Relaxed structures: YAgO3

In YAgO3, every Y atom was replaced by Sc or La. Each began in the structure of YAgO3, and the atoms and the lattice relaxed within its symmetry.

YAgO3 (P63cm), unstable to distortion according to a learned potential, relaxed in r2SCAN+rVV10 (VASP):
{"group": "P6_3cm", "cell": {"a": 6.411, "c": 11.452}, "sites": [["Ag", "6c", 0, 0.3326, 0.0013], ["O", "2a", 0, 0, 0.4737], ["O", "4b", "1/3", "2/3", 0.0251], ["O", "6c", 0, 0.3106, 0.1735], ["O", "6c", 0, 0.3562, 0.8286], ["Y", "2a", 0, 0, 0.2725], ["Y", "4b", "1/3", "2/3", 0.2344]]}

LaAgO3 (P63cm), unstable to distortion according to a learned potential, relaxed in r2SCAN+rVV10 (VASP):
{"group": "P6_3cm", "cell": {"a": 6.81, "c": 11.369}, "sites": [["Ag", "6c", 0, 0.3334, 0.0017], ["La", "2a", 0, 0, 0.2585], ["La", "4b", "1/3", "2/3", 0.248], ["O", "2a", 0, 0, 0.4962], ["O", "4b", "1/3", "2/3", 0.0047], ["O", "6c", 0, 0.3282, 0.1739], ["O", "6c", 0, 0.3385, 0.8294]]}

ScAgO3 (P63cm), held on the lattice of YAgO3, relaxed in PBE (VASP):
{"group": "P6_3cm", "cell": {"a": 6.486, "c": 11.565}, "sites": [["Ag", "6c", 0, 0.3312, 0.0005], ["O", "2a", 0, 0, 0.4443], ["O", "4b", "1/3", "2/3", 0.0469], ["O", "6c", 0, 0.2952, 0.177], ["O", "6c", 0, 0.3859, 0.8246], ["Sc", "2a", 0, 0, 0.2603], ["Sc", "4b", "1/3", "2/3", 0.2351]]}
